Crystal record: Mg3PbS4 (Pm-3m)

This crystal was derived from CdS (Fm-3m) by replacing 75% of the Cd by Mg in an ordered pattern, then replacing Cd by Pb.

How was it computed?
Structure relaxed by PBE in the program VASP. Relaxed separately: the machine-learned potential PET-OMat-S.

Computing times, on virtual CPUs of a shared server
Method | k-points | One run
PBE (VASP) | 7×7×7 | 47 s on 1 CPU
LAK (VASP) | 7×7×7 | 5.9 min on 1 CPU
PET-OMat-S | n/a | under 1 s on 1 CPU
One run is the wall time to compute the 8-atom cell from scratch, at fixed geometry with those k-points, plus any analysis of its bands, orbitals and charges, which differs between methods.

The density of states is a broadened average over interpolated bands, and can be 20% or more from the value at the Fermi level itself. The formation energy's elemental references include the S8 molecule.

Where are the atoms?
{"space_group": "Pm-3m (No. 221)", "abc_angstrom": [5.491, 5.491, 5.491], "angles": [90, 90, 90], "sites": [["S", "3d", 0, 0, 0.5], ["S", "1b", 0.5, 0.5, 0.5], ["Mg", "3c", 0, 0.5, 0.5], ["Pb", "1a", 0, 0, 0]]}

What does the calculation predict?
Formation energy (eV/atom): PBE gives −1.052, PET-OMat-S gives −1.055
Volume per atom (Å³): PBE gives 20.69, PET-OMat-S gives 20.74
Bulk modulus (GPa): PET-OMat-S gives 64
Density of states at E_F (states/eV per atom): PBE gives 0.02
Highest phonon at Γ (cm⁻¹): PBE gives 251, PET-OMat-S gives 250

It has no band gap in PBE, and the states at the Fermi level are mainly Mg s, S p and Pb s.

What is known of its stability?
At 0 K, PBE finds no imaginary vibration at the zone centre.